Orthorhombic Zr4AuCu from first principles

This crystal was built from Zr4PtCu (Cmmm) by replacing Pt by Au.

Method
We optimised the atoms and lattice with plane-wave r2SCAN, keeping the symmetry. For comparison we relaxed it with the hybrid HSE06.

Computing times, on virtual CPUs of a shared AMD EPYC server
Method | k-points | One run
r2SCAN | 9×9×8 | 1.7 min on 1 CPU
r2SCAN+rVV10 | 9×9×8 | 52 s on 1 CPU
HSE06 | 7×7×7 | 52 s on 6 CPUs
One run is the wall time to compute the 6-atom cell from scratch, at fixed geometry with those k-points, plus any analysis of its bands, orbitals and charges, which differs between methods.

The plasma energy is the unscreened one, from the bands' slopes on the Fermi surface, which was sampled on a fine grid of its own, and not on the k-mesh. It is not the plasmon's energy, which is shifted by transitions between bands. Among metals that have been measured, Drude fits to optical data mostly come within 10% of such values for simple and noble metals. They are up to about 40% lower for transition metals and their compounds, and lower still for strongly correlated ones. The mean over directions is a root mean square. Spin-orbit coupling can matter with Au: in tests on metals with 5d elements, it lowered the plasma energy by 5% typically and 17% at most. The product ρλ of resistivity and mean free path follows from the Fermi surface alone, which was sampled on a fine grid of its own, and not on the k-mesh. It assumes one mean free path λ for all electrons, and gives neither ρ nor λ by itself. The smaller it is, the less resistivity a thin film's or wire's surfaces add. As a guide to real films it is rough: among metals that have been measured, fits to resistivity against thickness match it for some, and are larger for most, at times tenfold. The mean over directions is a harmonic one. Spin-orbit coupling can matter with Au: in tests on W and Pt, it raised ρλ by 10 to 25%. HSE06 tends to make a metal's bands too wide and its moments too large, so a GGA is often nearer to measurement.

Properties
Formation energy (eV/atom): r2SCAN gives −0.290, HSE06 gives −0.287
Volume per atom (Å³): r2SCAN gives 20.34, HSE06 gives 20.42
Drude plasma energy (mean over directions), in eV: r2SCAN gives 3.34
Resistivity times mean free path, ρλ (mean over directions), in 10⁻¹⁶ Ω m²: r2SCAN gives 18.8

It has no band gap in r2SCAN, and the states at the Fermi level are mainly Zr d. It has none in HSE06 either. The force field EAM has no result, as it relaxes the crystal to another structure.

Stability
At 0 K, PBEsol in a DFT program finds an imaginary vibration in a supercell of 162 atoms, which may only come from too few k-points.

Structure
data_Zr4AuCu
_symmetry_space_group_name_H-M 'Cmmm'
_symmetry_Int_Tables_number 65
_cell_length_a 4.602
_cell_length_b 11.536
_cell_length_c 4.597
_cell_angle_alpha 90
_cell_angle_beta 90
_cell_angle_gamma 90
loop_
_atom_site_label
_atom_site_fract_x
_atom_site_fract_y
_atom_site_fract_z
Cu1 0 0.5 0.5
Zr1 0 0.343 0
Zr2 0 0.1581 0.5
Au1 0 0 0